Relaxed structures: NbTi2C3

Films of NbTi2C3 were cut with (10-10) or (11-20) faces. Each has the bulk's composition, and bare surfaces. Indices refer to the conventional cell of the ordered crystal (P-3m1). On the cubic axes of the simpler crystal in which Ti and Nb aren't told apart, (10-10) is of the type {211} and (11-20) is of the type {110}. The in-plane lattice was held at the bulk's, and all atoms relaxed.

The (10-10) surface of NbTi2C3 (P-3m1), 13.3 Å film, relaxed in r2SCAN:
30
Lattice="3.1032 0 0 0 7.5716 0 0 0 25.4478" pbc="T T F"
C 0 2.513 6.613
Ti 0 6.37 6.701
Nb 1.552 3.623 7.295
C 1.552 7.449 7.347
Ti 0 1.255 8.211
C 0 5.099 8.241
C 1.552 2.475 9.096
Ti 1.552 6.326 9.196
Nb 0 3.794 10.007
C 0 0.001 10.07
Ti 1.552 1.24 10.911
C 1.552 5.079 10.933
C 0 2.492 11.831
Ti 0 6.339 11.84
C 1.552 0 12.724
Nb 1.552 3.786 12.724
Ti 0 1.232 13.608
C 0 5.079 13.617
C 1.552 2.492 14.515
Ti 1.552 6.331 14.537
C 0 -0.001 15.378
Nb 0 3.777 15.441
Ti 1.552 1.246 16.252
C 1.552 5.097 16.351
C 0 2.472 17.207
Ti 0 6.317 17.237
C 1.552 0.122 18.1
Nb 1.552 3.948 18.153
Ti 0 1.201 18.746
C 0 5.059 18.835

The (10-10) surface of NbTi2C3 (P-3m1), 13.3 Å film, relaxed in PBEsol:
30
Lattice="3.08 0 0 0 7.5125 0 0 0 25.4478" pbc="T T F"
C 0 2.48 6.652
Ti 0 6.334 6.732
Nb 1.54 3.606 7.357
C 1.54 7.412 7.381
Ti 0 1.238 8.262
C 0 5.057 8.261
C 1.54 2.453 9.129
Ti 1.54 6.272 9.218
Nb 0 3.757 10.039
C 0 7.51 10.083
Ti 1.54 1.228 10.93
C 1.54 5.045 10.945
C 0 2.466 11.837
Ti 0 6.287 11.846
C 1.54 0 12.724
Nb 1.54 3.756 12.724
Ti 0 1.226 13.602
C 0 5.047 13.61
C 1.54 2.468 14.502
Ti 1.54 6.284 14.518
C 0 0.002 15.365
Nb 0 3.755 15.409
Ti 1.54 1.24 16.23
C 1.54 5.059 16.319
C 0 2.456 17.187
Ti 0 6.275 17.185
C 1.54 0.101 18.067
Nb 1.54 3.906 18.091
Ti 0 1.179 18.716
C 0 5.032 18.796

The (11-20) surface of NbTi2C3 (P-3m1), 9.2 Å film, relaxed in r2SCAN:
36
Lattice="7.5716 0 0 0 5.3749 0 0 0 20.7001" pbc="T T F"
C 5.045 0.924 6.474
C 0 2.687 6.549
C 2.526 4.451 6.474
Ti 1.22 0.934 6.649
Nb 3.786 2.687 6.599
Ti 6.352 4.441 6.649
Nb 3.786 0 7.931
C 0 0 7.958
C 2.492 1.801 7.978
Ti 6.33 1.794 7.987
Ti 1.242 3.581 7.987
C 5.079 3.574 7.978
Ti 1.247 0.908 9.624
C 5.085 0.892 9.578
C 0 2.687 9.601
Nb 3.786 2.687 9.6
C 2.486 4.483 9.578
Ti 6.325 4.467 9.624
C 0 0 11.099
Nb 3.786 0 11.1
C 2.486 1.795 11.122
Ti 6.325 1.779 11.076
Ti 1.247 3.596 11.076
C 5.085 3.58 11.122
Ti 1.242 0.894 12.713
C 5.079 0.886 12.723
C 0 2.687 12.742
C 2.492 4.489 12.723
Ti 6.33 4.481 12.713
Nb 3.786 2.687 12.769
Nb 3.786 0 14.101
Ti 6.352 1.754 14.051
Ti 1.22 3.621 14.051
C 0 0 14.151
C 2.526 1.763 14.226
C 5.045 3.612 14.226

The (11-20) surface of NbTi2C3 (P-3m1), 9.2 Å film, relaxed in PBEsol:
36
Lattice="7.5125 0 0 0 5.3348 0 0 0 20.7001" pbc="T T F"
C 5.018 0.913 6.495
C 2.495 4.421 6.495
C 0 2.667 6.566
Nb 3.756 2.667 6.622
Ti 1.214 0.919 6.67
Ti 6.298 4.416 6.67
C 0 0 7.992
Nb 3.756 0 7.971
C 2.471 1.788 8.003
Ti 6.282 1.782 8.018
C 5.041 3.546 8.003
Ti 1.23 3.553 8.018
Ti 1.236 0.9 9.619
C 5.049 0.884 9.577
C 0 2.667 9.597
Nb 3.756 2.667 9.598
Ti 6.276 4.434 9.619
C 2.463 4.451 9.577
C 0 0 11.103
Nb 3.756 0 11.102
C 2.463 1.784 11.123
Ti 6.276 1.767 11.081
Ti 1.236 3.568 11.081
C 5.049 3.551 11.123
Ti 1.23 0.886 12.682
C 5.041 0.879 12.697
C 0 2.667 12.708
Nb 3.756 2.667 12.729
Ti 6.282 4.449 12.682
C 2.471 4.456 12.697
Ti 6.298 1.748 14.03
Ti 1.214 3.586 14.03
C 0 0 14.134
Nb 3.756 0 14.079
C 2.495 1.754 14.205
C 5.018 3.581 14.205
